Relaxed structures: LaCu4P3

In LaCu4P3, one P atom in 12 (4-fold site) was replaced by C, O or As. All runs used one cell of 32 atoms, in which the atoms and the lattice relaxed.

LaCu4P3 (P4/mmm), relaxed in r2SCAN+D4:
{"group": "P4/mmm", "cell": {"a": 3.86, "c": 8.367}, "sites": [["Cu", "4i", 0, 0.5, 0.3376], ["La", "1a", 0, 0, 0], ["P", "1b", 0, 0, 0.5], ["P", "2h", 0.5, 0.5, 0.1821]]}

C substituting for P (4-fold site) in LaCu4P3 (P4/mmm), 1 in 12, relaxed in r2SCAN:
{"group": "I4mm", "cell": {"a": 7.724, "c": 16.61}, "sites": [["C", "2a", 0, 0, 0.3571], ["Cu", "8d", 0, 0.2334, 0.4105], ["Cu", "8d", 0, 0.2489, 0.9199], ["Cu", "8d", 0, 0.2492, 0.5826], ["Cu", "8d", 0, 0.2498, 0.081], ["La", "8c", 0.2475, 0.2475, 0.2512], ["P", "2a", 0, 0, 0.1614], ["P", "2a", 0, 0, 0.6627], ["P", "2a", 0, 0, 0.8404], ["P", "4b", 0, 0.5, 0.159], ["P", "4b", 0, 0.5, 0.3424], ["P", "8c", 0.2464, 0.2464, 0.4987]]}

C substituting for P (4-fold site) in LaCu4P3 (P4/mmm), 1 in 12, relaxed in PBEsol:
{"group": "I4mm", "cell": {"a": 7.7, "c": 16.096}, "sites": [["C", "2a", 0, 0, 0.3526], ["Cu", "8d", 0, 0.2333, 0.4095], ["Cu", "8d", 0, 0.2482, 0.918], ["Cu", "8d", 0, 0.2486, 0.5844], ["Cu", "8d", 0, 0.2504, 0.0819], ["La", "8c", 0.2454, 0.2454, 0.2513], ["P", "2a", 0, 0, 0.1629], ["P", "2a", 0, 0, 0.6688], ["P", "2a", 0, 0, 0.8345], ["P", "4b", 0, 0.5, 0.1632], ["P", "4b", 0, 0.5, 0.3394], ["P", "8c", 0.2461, 0.2461, 0.4987]]}

C substituting for P (4-fold site) in LaCu4P3 (P4/mmm), 1 in 12, relaxed in r2SCAN+D4:
{"group": "I4mm", "cell": {"a": 7.697, "c": 16.5}, "sites": [["C", "2a", 0, 0, 0.3556], ["Cu", "8d", 0, 0.2335, 0.4105], ["Cu", "8d", 0, 0.2488, 0.9198], ["Cu", "8d", 0, 0.2491, 0.5827], ["Cu", "8d", 0, 0.2499, 0.0811], ["La", "8c", 0.247, 0.247, 0.2513], ["P", "2a", 0, 0, 0.1616], ["P", "2a", 0, 0, 0.6635], ["P", "2a", 0, 0, 0.8396], ["P", "4b", 0, 0.5, 0.1598], ["P", "4b", 0, 0.5, 0.342], ["P", "8c", 0.2462, 0.2462, 0.4986]]}

O substituting for P (4-fold site) in LaCu4P3 (P4/mmm), 1 in 12, relaxed in r2SCAN:
{"group": "I4mm", "cell": {"a": 7.697, "c": 16.752}, "sites": [["Cu", "8d", 0, 0.2474, 0.4167], ["Cu", "8d", 0, 0.248, 0.081], ["Cu", "8d", 0, 0.2489, 0.581], ["Cu", "8d", 0, 0.2493, 0.9185], ["La", "8c", 0.249, 0.249, 0.2488], ["O", "2a", 0, 0, 0.3561], ["P", "2a", 0, 0, 0.1633], ["P", "2a", 0, 0, 0.6607], ["P", "2a", 0, 0, 0.8408], ["P", "4b", 0, 0.5, 0.1588], ["P", "4b", 0, 0.5, 0.3402], ["P", "8c", 0.2489, 0.2489, 0.4992]]}

O substituting for P (4-fold site) in LaCu4P3 (P4/mmm), 1 in 12, relaxed in PBEsol:
{"group": "I4mm", "cell": {"a": 7.666, "c": 16.294}, "sites": [["Cu", "8d", 0, 0.2471, 0.415], ["Cu", "8d", 0, 0.2483, 0.5834], ["Cu", "8d", 0, 0.2491, 0.9171], ["Cu", "8d", 0, 0.2494, 0.0817], ["La", "8c", 0.2469, 0.2469, 0.2494], ["O", "2a", 0, 0, 0.3517], ["P", "2a", 0, 0, 0.1635], ["P", "2a", 0, 0, 0.6667], ["P", "2a", 0, 0, 0.8363], ["P", "4b", 0, 0.5, 0.1628], ["P", "4b", 0, 0.5, 0.3365], ["P", "8c", 0.248, 0.248, 0.4992]]}

O substituting for P (4-fold site) in LaCu4P3 (P4/mmm), 1 in 12, relaxed in r2SCAN+D4:
{"group": "I4mm", "cell": {"a": 7.665, "c": 16.672}, "sites": [["Cu", "8d", 0, 0.2473, 0.4166], ["Cu", "8d", 0, 0.2484, 0.0808], ["Cu", "8d", 0, 0.2487, 0.5814], ["Cu", "8d", 0, 0.2493, 0.9185], ["La", "8c", 0.2483, 0.2483, 0.2492], ["O", "2a", 0, 0, 0.3538], ["P", "2a", 0, 0, 0.1629], ["P", "2a", 0, 0, 0.6616], ["P", "2a", 0, 0, 0.8403], ["P", "4b", 0, 0.5, 0.1594], ["P", "4b", 0, 0.5, 0.3397], ["P", "8c", 0.2485, 0.2485, 0.4992]]}

O substituting for P (4-fold site) in LaCu4P3 (P4/mmm), 1 in 12, relaxed in HSE06 (doubtful: it relaxed to a cell whose proportions differ from the given one's by over 8%):
{"group": "I4mm", "cell": {"a": 8.005, "c": 15.342}, "sites": [["Cu", "8d", 0, 0.2447, 0.0814], ["Cu", "8d", 0, 0.2447, 0.4154], ["Cu", "8d", 0, 0.2496, 0.5873], ["Cu", "8d", 0, 0.2498, 0.9118], ["La", "8c", 0.2416, 0.2416, 0.2494], ["O", "2a", 0, 0, 0.3561], ["P", "2a", 0, 0, 0.1687], ["P", "2a", 0, 0, 0.6787], ["P", "2a", 0, 0, 0.8252], ["P", "4b", 0, 0.5, 0.1732], ["P", "4b", 0, 0.5, 0.3247], ["P", "8c", 0.2486, 0.2486, 0.4985]]}

As substituting for P (4-fold site) in LaCu4P3 (P4/mmm), 1 in 12, relaxed in r2SCAN:
{"group": "I4mm", "cell": {"a": 7.772, "c": 16.857}, "sites": [["As", "2a", 0, 0, 0.3384], ["Cu", "8d", 0, 0.2495, 0.0814], ["Cu", "8d", 0, 0.25, 0.9184], ["Cu", "8d", 0, 0.2508, 0.5809], ["Cu", "8d", 0, 0.2582, 0.4218], ["La", "8c", 0.2475, 0.2475, 0.749], ["P", "2a", 0, 0, 0.1588], ["P", "2a", 0, 0, 0.6568], ["P", "2a", 0, 0, 0.8419], ["P", "4b", 0, 0.5, 0.1582], ["P", "4b", 0, 0.5, 0.3408], ["P", "8c", 0.2493, 0.2493, 0.0001]]}

As substituting for P (4-fold site) in LaCu4P3 (P4/mmm), 1 in 12, relaxed in PBEsol:
{"group": "I4mm", "cell": {"a": 7.752, "c": 16.338}, "sites": [["As", "2a", 0, 0, 0.335], ["Cu", "8d", 0, 0.2495, 0.083], ["Cu", "8d", 0, 0.2502, 0.9169], ["Cu", "8d", 0, 0.2508, 0.5825], ["Cu", "8d", 0, 0.2587, 0.42], ["La", "8c", 0.2473, 0.2473, 0.7491], ["P", "2a", 0, 0, 0.1626], ["P", "2a", 0, 0, 0.6601], ["P", "2a", 0, 0, 0.8388], ["P", "4b", 0, 0.5, 0.1619], ["P", "4b", 0, 0.5, 0.3366], ["P", "8c", 0.2493, 0.2493, 0.0001]]}

As substituting for P (4-fold site) in LaCu4P3 (P4/mmm), 1 in 12, relaxed in r2SCAN+D4:
{"group": "I4mm", "cell": {"a": 7.744, "c": 16.755}, "sites": [["As", "2a", 0, 0, 0.3379], ["Cu", "8d", 0, 0.2495, 0.0815], ["Cu", "8d", 0, 0.25, 0.9183], ["Cu", "8d", 0, 0.2508, 0.581], ["Cu", "8d", 0, 0.2581, 0.4216], ["La", "8c", 0.2475, 0.2475, 0.749], ["P", "2a", 0, 0, 0.1594], ["P", "2a", 0, 0, 0.6572], ["P", "2a", 0, 0, 0.8415], ["P", "4b", 0, 0.5, 0.1587], ["P", "4b", 0, 0.5, 0.3403], ["P", "8c", 0.2493, 0.2493, 0.0001]]}
